Relaxed structures: CaMgPt6O8

Biaxial strain was applied to CaMgPt6O8 in the (110) plane. Positive strain is tensile. The atoms and the rest of the lattice relaxed, so that the only stress is the imposed one.

CaMgPt6O8 (Pm-3), +1% biaxial strain in the (110) plane, relaxed in PBE (VASP):
{"group": "P2/m", "cell": {"a": 5.805, "b": 5.879, "c": 5.814, "beta": 91.37}, "sites": [["Ca", "1h", 0.5, 0.5, 0.5], ["Mg", "1a", 0, 0, 0], ["O", "4o", 0.2288, 0.2341, 0.2251], ["O", "4o", 0.2469, 0.243, 0.7473], ["Pt", "2j", 0.5, 0.2474, 0], ["Pt", "2m", 0.2472, 0, 0.4909], ["Pt", "2n", 0.0037, 0.5, 0.7518]]}

CaMgPt6O8 (Pm-3), +2% biaxial strain in the (110) plane, relaxed in PBE (VASP):
{"group": "P2/m", "cell": {"a": 5.789, "b": 5.937, "c": 5.816, "beta": 92.68}, "sites": [["Ca", "1h", 0.5, 0.5, 0.5], ["Mg", "1a", 0, 0, 0], ["O", "4o", 0.226, 0.2333, 0.2198], ["O", "4o", 0.2506, 0.2464, 0.7387], ["Pt", "2j", 0.5, 0.2468, 0], ["Pt", "2m", 0.2464, 0, 0.4866], ["Pt", "2n", 0.0047, 0.5, 0.7515]]}

CaMgPt6O8 (Pm-3), +3% biaxial strain in the (110) plane, relaxed in PBE (VASP):
{"group": "P2/m", "cell": {"a": 5.776, "b": 5.995, "c": 5.821, "beta": 93.95}, "sites": [["Ca", "1h", 0.5, 0.5, 0.5], ["Mg", "1a", 0, 0, 0], ["O", "4o", 0.2248, 0.2331, 0.2165], ["O", "4o", 0.2523, 0.2489, 0.7322], ["Pt", "2j", 0.5, 0.2464, 0], ["Pt", "2m", 0.2456, 0, 0.4838], ["Pt", "2n", 0.0049, 0.5, 0.7512]]}

CaMgPt6O8 (Pm-3), +3% biaxial strain in the (110) plane, other dimensions held, relaxed in PBE (VASP):
{"group": "P2/m", "cell": {"a": 5.908, "b": 5.995, "c": 5.908, "beta": 91.69}, "sites": [["Ca", "1h", 0.5, 0.5, 0.5], ["Mg", "1a", 0, 0, 0], ["O", "4o", 0.2235, 0.234, 0.2273], ["O", "4o", 0.2568, 0.2458, 0.7493], ["Pt", "2k", 0, 0.2465, 0.5], ["Pt", "2m", 0.4895, 0, 0.2462], ["Pt", "2n", 0.2476, 0.5, 0.9948]]}
